Crystal record: VIn2Ga (P42/mnm)

The starting structure is that of OsGa3 (P42/mnm), with Os replaced by V, and the Ga on one of its sites replaced by In.

Method
VASP relaxed the atoms and the lattice in PBE, with PBE PAW potentials (V_pv, Ga_d, In_d), a 520 eV cutoff, Gaussian smearing of 0.1 eV and 4×4×3 k-points along the computed cell's own vectors. The spins are collinear and spin–orbit coupling is left out, so no moment has an orbital part. An atom's moment is the part within a sphere round it, so the atoms' moments needn't add up to the cell's. In a test, such moments on V to Ni lay typically 0.2 to 0.4 μB from measured ordered moments. In a test, a search of spin orders like the one below ended with antiparallel spins for three in four known antiferromagnets, and with parallel ones for seven in eight ferromagnets.

Computing times, on virtual CPUs of a shared server
Method | k-points | Work | Runs | Total CPU time
PBE (VASP) | 4×4×3 | 1 cell of 16 atoms, relaxed | 5 | 2.2 h
A total includes any relaxation, mostly from another method's geometry, and further runs for band edges, spin states, other properties or references, whose cells and meshes can differ.

The PBE formation energy is against the pure elements, each relaxed by the same method, and has no fitted corrections. In a test on known compounds, such values lay typically 0.05 eV per atom from measured enthalpies, and over 0.18 in one case of ten.

Structure
The crystal is tetragonal (P42/mnm). Its 16-atom cell in fractional coordinates:
a, b, c = 6.636, 6.636, 8.038 Å; α, β, γ = 90°, 90°, 90°
V 0.8746 0.1254 0
V 0.6254 0.6254 0.5
V 0.1254 0.8746 0
V 0.3746 0.3746 0.5
Ga 0 0.5 0
Ga 0.5 0 0.5
Ga 0.5 0 0
Ga 0 0.5 0.5
In 0.6761 0.3239 0.7482
In 0.6761 0.3239 0.2518
In 0.8239 0.8239 0.7518
In 0.1761 0.1761 0.7518
In 0.8239 0.8239 0.2482
In 0.3239 0.6761 0.7482
In 0.1761 0.1761 0.2482
In 0.3239 0.6761 0.2518

Spin moments in μB, in the same order of atoms:
PBE: 0.80 0.80 0.80 0.80 0.01 0.01 0.01 0.01 0.00 0.00 0.00 0.00 0.00 0.00 0.00 0.00

Results
Property | Method and value
Net spin moment of the 16-atom cell | PBE gives 3.65 μB
Formation energy | PBE gives 0.025 eV/atom
Volume | PBE gives 22.12 Å³ per atom

In PBE the state given has parallel spins, and no gap or one of under 0.1 eV. Its spins started with sizes of 2.5 μB on V. The crystal was first relaxed from a start with parallel spins, and two other patterns of signs were then tried at that geometry. The first state is the one given. The nearest other had antiparallel spins that cancel, and lay 16 meV per atom of V above it. An order that wasn't tried may lie lower. The relaxation kept the symmetry of the atoms and their starting spins. Any distortions of under 0.02 Å were then averaged out.

As the formation energy is positive, the crystal is unstable against its elements in this method.